Relaxed structures: Ca2Cu2PAs

Films of Ca2Cu2PAs with (11-20) faces were cut to different thicknesses. Each has the bulk's composition, and bare surfaces. The in-plane lattice was held at the bulk's, and all atoms relaxed.

Ca2Cu2PAs (P-6m2), relaxed in BEEF-vdW (VASP):
{"group": "P-6m2", "cell": {"a": 4.159, "c": 7.952}, "sites": [["As", "1d", "1/3", "2/3", 0.5], ["Ca", "2g", 0, 0, 0.2454], ["Cu", "1c", "1/3", "2/3", 0], ["Cu", "1f", "2/3", "1/3", 0.5], ["P", "1e", "2/3", "1/3", 0]]}

The (11-20) surface of Ca2Cu2PAs (P-6m2), 4.1 Å film, relaxed in r2SCAN (our DFT code):
12
Lattice="7.918 0 0 0 7.0784 0 0 0 15.0295" pbc="T T F"
As 3.959 1.34 6.426
Cu 0 0.886 6.603
Ca 1.958 3.572 6.638
Ca 5.96 3.572 6.638
P 0 5.741 6.642
Cu 3.959 6.125 6.646
Ca 1.958 0.032 8.392
Ca 5.96 0.032 8.392
P 0 2.202 8.388
Cu 3.959 2.586 8.383
Cu 0 4.425 8.426
As 3.959 4.879 8.603

The (11-20) surface of Ca2Cu2PAs (P-6m2), 4.1 Å film, relaxed in PBEsol (our DFT code):
12
Lattice="7.8237 0 0 0 7.0255 0 0 0 15.0295" pbc="T T F"
As 3.912 1.314 6.415
Cu 0 0.902 6.598
Ca 1.934 3.547 6.641
Ca 5.89 3.547 6.641
P 0 5.713 6.639
Cu 3.912 6.054 6.651
Ca 1.934 0.034 8.389
Ca 5.89 0.034 8.389
P 0 2.2 8.39
Cu 3.912 2.541 8.378
Cu 0 4.415 8.432
As 3.912 4.826 8.614

The (11-20) surface of Ca2Cu2PAs (P-6m2), 4.1 Å film, relaxed in BEEF-vdW (VASP):
12
Lattice="7.9519 0 0 0 7.203 0 0 0 15.0295" pbc="T T F"
As 3.976 1.385 6.407
Cu 0 0.9 6.515
Cu 3.976 6.221 6.575
Ca 1.959 3.64 6.661
Ca 5.993 3.64 6.661
P 0 5.822 6.659
Ca 1.959 0.039 8.368
Ca 5.993 0.039 8.368
P 0 2.221 8.371
Cu 3.976 2.62 8.454
Cu 0 4.502 8.515
As 3.976 4.987 8.622

The (11-20) surface of Ca2Cu2PAs (P-6m2), 6.1 Å film, relaxed in r2SCAN (our DFT code):
18
Lattice="7.918 0 0 0 7.0784 0 0 0 17.059" pbc="T T F"
As 3.959 1.413 6.297
P 0 5.707 6.462
Ca 1.94 3.562 6.567
Ca 5.978 3.562 6.567
Cu 3.959 6.229 6.713
Cu 0 0.838 6.816
Cu 3.959 2.247 8.53
P 0 2.392 8.53
Cu 0 4.741 8.53
As 3.959 4.668 8.53
Ca 1.983 7.055 8.53
Ca 5.935 7.055 8.53
Cu 0 0.838 10.243
Cu 3.959 6.229 10.346
Ca 1.94 3.562 10.492
Ca 5.978 3.562 10.492
P 0 5.707 10.597
As 3.959 1.413 10.762

The (11-20) surface of Ca2Cu2PAs (P-6m2), 6.1 Å film, relaxed in PBEsol (our DFT code):
18
Lattice="7.8237 0 0 0 7.0255 0 0 0 17.059" pbc="T T F"
As 3.912 1.39 6.301
P 0 5.678 6.468
Ca 1.915 3.537 6.578
Ca 5.909 3.537 6.578
Cu 3.912 6.158 6.716
Cu 0 0.856 6.819
Cu 3.912 2.216 8.53
P 0 2.394 8.53
As 3.912 4.612 8.53
Cu 0 4.72 8.53
Ca 1.959 7.001 8.53
Ca 5.864 7.001 8.53
Cu 0 0.856 10.24
Cu 3.912 6.158 10.343
Ca 1.915 3.537 10.481
Ca 5.909 3.537 10.481
P 0 5.678 10.591
As 3.912 1.39 10.758

The (11-20) surface of Ca2Cu2PAs (P-6m2), 6.1 Å film, relaxed in BEEF-vdW (VASP):
18
Lattice="7.9519 0 0 0 7.203 0 0 0 17.059" pbc="T T F"
As 3.976 1.471 6.225
P 0 5.78 6.413
Ca 1.941 3.629 6.562
Ca 6.01 3.629 6.562
Cu 3.976 6.36 6.633
Cu 0 0.833 6.737
Cu 3.976 2.255 8.53
P 0 2.41 8.53
Cu 0 4.846 8.53
As 3.976 4.768 8.53
Ca 1.983 7.173 8.53
Ca 5.969 7.173 8.53
Cu 0 0.833 10.322
Cu 3.976 6.36 10.426
Ca 1.941 3.629 10.497
Ca 6.01 3.629 10.497
P 0 5.78 10.646
As 3.976 1.471 10.834

The (11-20) surface of Ca2Cu2PAs (P-6m2), 8.1 Å film, relaxed in r2SCAN (our DFT code):
24
Lattice="7.918 0 0 0 7.0784 0 0 0 19.0886" pbc="T T F"
As 3.959 1.393 6.341
Ca 1.932 3.567 6.576
Ca 5.986 3.567 6.576
P 0 5.734 6.594
Cu 3.959 6.207 6.659
Cu 0 0.879 6.766
Cu 3.959 2.312 8.526
P 0 2.368 8.472
As 3.959 4.704 8.463
Ca 1.973 7.059 8.527
Ca 5.945 7.059 8.527
Cu 0 4.699 8.634
Cu 0 1.16 10.455
As 3.959 1.165 10.626
Ca 1.973 3.52 10.562
Ca 5.945 3.52 10.562
P 0 5.908 10.617
Cu 3.959 5.851 10.562
Cu 0 4.419 12.322
Cu 3.959 2.667 12.43
Ca 1.932 0.028 12.512
Ca 5.986 0.028 12.512
P 0 2.195 12.494
As 3.959 4.933 12.747

The (11-20) surface of Ca2Cu2PAs (P-6m2), 8.1 Å film, relaxed in PBEsol (our DFT code):
24
Lattice="7.8237 0 0 0 7.0255 0 0 0 19.0886" pbc="T T F"
As 3.912 1.375 6.347
Ca 1.907 3.542 6.594
Ca 5.916 3.542 6.594
P 0 5.7 6.609
Cu 3.912 6.143 6.67
Cu 0 0.89 6.775
Cu 3.912 2.285 8.526
P 0 2.362 8.482
As 3.912 4.659 8.475
Ca 1.948 7.005 8.537
Ca 5.875 7.005 8.537
Cu 0 4.671 8.64
Cu 0 1.158 10.449
As 3.912 1.146 10.614
Ca 1.948 3.492 10.551
Ca 5.875 3.492 10.551
Cu 3.912 5.797 10.562
P 0 5.874 10.606
Cu 0 4.403 12.314
Cu 3.912 2.631 12.419
Ca 1.907 0.03 12.494
Ca 5.916 0.03 12.494
P 0 2.187 12.48
As 3.912 4.888 12.741

The (11-20) surface of Ca2Cu2PAs (P-6m2), 8.1 Å film, relaxed in BEEF-vdW (VASP):
24
Lattice="7.9519 0 0 0 7.203 0 0 0 19.0886" pbc="T T F"
As 3.976 1.443 6.249
P 0 5.818 6.547
Ca 1.932 3.637 6.554
Ca 6.02 3.637 6.554
Cu 3.976 6.327 6.559
Cu 0 0.887 6.672
P 0 2.4 8.437
As 3.976 4.797 8.435
Cu 3.976 2.336 8.496
Ca 1.975 7.175 8.501
Ca 5.977 7.175 8.501
Cu 0 4.789 8.63
Cu 0 1.188 10.459
Ca 1.975 3.574 10.587
Ca 5.977 3.574 10.587
Cu 3.976 5.937 10.593
As 3.976 1.195 10.653
P 0 6.002 10.652
Cu 0 4.488 12.417
Ca 1.932 0.035 12.534
Ca 6.02 0.035 12.534
P 0 2.217 12.541
Cu 3.976 2.726 12.53
As 3.976 5.045 12.839
